Relaxed structures: Ta2WMoCo8

In Ta2WMoCo8, one Ta atom in 6 (next to 12 Co, 3 Ta and 1 W) was replaced by Sc, Zr or Nb. All runs used one cell of 36 atoms, in which the atoms and the lattice relaxed.

Sc substituting for Ta (next to 12 Co, 3 Ta and 1 W) in Ta2WMoCo8 (P3m1), 1 in 6, spin-polarized, relaxed in r2SCAN:
{"group": "P31m", "cell": {"a": 8.215, "c": 7.756}, "sites": [["Co", "3c", 0, 0.1637, 0.2501], ["Co", "3c", 0, 0.3328, 0.5], ["Co", "3c", 0, 0.3337, 0.9995], ["Co", "3c", 0, 0.5027, 0.7491], ["Co", "6d", 0.1639, 0.8298, 0.7491], ["Co", "6d", 0.1704, 0.5022, 0.2513], ["Mo", "3c", 0, 0.6666, 0.451], ["Sc", "1a", 0, 0, 0.9315], ["Ta", "2b", "1/3", "2/3", 0.9265], ["Ta", "3c", 0, 0.6606, 0.0749], ["W", "1a", 0, 0, 0.5423], ["W", "2b", "1/3", "2/3", 0.5482]]}

Sc substituting for Ta (next to 12 Co, 3 Ta and 1 W) in Ta2WMoCo8 (P3m1), 1 in 6, spin-polarized, relaxed in PBEsol:
{"group": "P31m", "cell": {"a": 8.077, "c": 7.622}, "sites": [["Co", "3c", 0, 0.498, 0.2513], ["Co", "3c", 0, 0.6636, 0.0008], ["Co", "3c", 0, 0.6668, 0.4998], ["Co", "3c", 0, 0.8345, 0.7475], ["Co", "6d", 0.1659, 0.336, 0.2523], ["Co", "6d", 0.1681, 0.6662, 0.7494], ["Mo", "3c", 0, 0.3339, 0.5562], ["Sc", "1a", 0, 0, 0.0715], ["Ta", "2b", "1/3", "2/3", 0.0737], ["Ta", "3c", 0, 0.3348, 0.9222], ["W", "1a", 0, 0, 0.448], ["W", "2b", "1/3", "2/3", 0.4449]]}

Zr substituting for Ta (next to 12 Co, 3 Ta and 1 W) in Ta2WMoCo8 (P3m1), 1 in 6, spin-polarized, relaxed in r2SCAN:
{"group": "P31m", "cell": {"a": 8.218, "c": 7.76}, "sites": [["Co", "3c", 0, 0.1645, 0.2501], ["Co", "3c", 0, 0.3326, 0.5004], ["Co", "3c", 0, 0.3349, 0], ["Co", "3c", 0, 0.5026, 0.7492], ["Co", "6d", 0.1643, 0.8289, 0.7487], ["Co", "6d", 0.1704, 0.5021, 0.2513], ["Mo", "3c", 0, 0.6663, 0.4514], ["Ta", "2b", "1/3", "2/3", 0.9252], ["Ta", "3c", 0, 0.6593, 0.077], ["W", "1a", 0, 0, 0.5405], ["W", "2b", "1/3", "2/3", 0.5477], ["Zr", "1a", 0, 0, 0.9294]]}

Zr substituting for Ta (next to 12 Co, 3 Ta and 1 W) in Ta2WMoCo8 (P3m1), 1 in 6, spin-polarized, relaxed in PBEsol:
{"group": "P31m", "cell": {"a": 8.079, "c": 7.634}, "sites": [["Co", "3c", 0, 0.4981, 0.2511], ["Co", "3c", 0, 0.6634, 0.0003], ["Co", "3c", 0, 0.6653, 0.4997], ["Co", "3c", 0, 0.8339, 0.7469], ["Co", "6d", 0.167, 0.3368, 0.2533], ["Co", "6d", 0.168, 0.6665, 0.7488], ["Mo", "3c", 0, 0.333, 0.5557], ["Ta", "2b", "1/3", "2/3", 0.0753], ["Ta", "3c", 0, 0.3369, 0.9207], ["W", "1a", 0, 0, 0.4499], ["W", "2b", "1/3", "2/3", 0.445], ["Zr", "1a", 0, 0, 0.0734]]}

Nb substituting for Ta (next to 12 Co, 3 Ta and 1 W) in Ta2WMoCo8 (P3m1), 1 in 6, spin-polarized, relaxed in r2SCAN:
{"group": "P31m", "cell": {"a": 8.207, "c": 7.76}, "sites": [["Co", "3c", 0, 0.1637, 0.252], ["Co", "3c", 0, 0.3335, 0.5004], ["Co", "3c", 0, 0.3348, 0], ["Co", "3c", 0, 0.5034, 0.7482], ["Co", "6d", 0.1639, 0.8301, 0.7485], ["Co", "6d", 0.1697, 0.5032, 0.2514], ["Mo", "3c", 0, 0.6668, 0.45], ["Nb", "1a", 0, 0, 0.9312], ["Ta", "2b", "1/3", "2/3", 0.9303], ["Ta", "3c", 0, 0.6678, 0.0701], ["W", "1a", 0, 0, 0.5495], ["W", "2b", "1/3", "2/3", 0.5487]]}

Nb substituting for Ta (next to 12 Co, 3 Ta and 1 W) in Ta2WMoCo8 (P3m1), 1 in 6, spin-polarized, relaxed in PBEsol:
{"group": "P31m", "cell": {"a": 8.062, "c": 7.611}, "sites": [["Co", "3c", 0, 0.4984, 0.251], ["Co", "3c", 0, 0.6659, 0.9999], ["Co", "3c", 0, 0.6663, 0.4998], ["Co", "3c", 0, 0.8346, 0.748], ["Co", "6d", 0.1656, 0.3339, 0.2516], ["Co", "6d", 0.168, 0.6663, 0.749], ["Mo", "3c", 0, 0.3336, 0.557], ["Nb", "1a", 0, 0, 0.0769], ["Ta", "2b", "1/3", "2/3", 0.0749], ["Ta", "3c", 0, 0.3319, 0.9235], ["W", "1a", 0, 0, 0.4438], ["W", "2b", "1/3", "2/3", 0.4439]]}
